Relaxed structures: SrCaTi2O6

In SrCaTi2O6, every Ti atom was replaced by Zr, Sn, Hf or Pb. Each began in the structure of SrCaTi2O6, and the atoms and the lattice relaxed within its symmetry.

SrCaHf2O6 (P4/mmm), held on the lattice of SrCaTi2O6, relaxed in PBE (VASP):
{"group": "P4/mmm", "cell": {"a": 5.536, "c": 3.912}, "sites": [["Ca", "1a", 0, 0, 0], ["Hf", "2e", 0, 0.5, 0.5], ["O", "2f", 0, 0.5, 0], ["O", "4k", 0.2474, 0.2474, 0.5], ["Sr", "1c", 0.5, 0.5, 0]]}
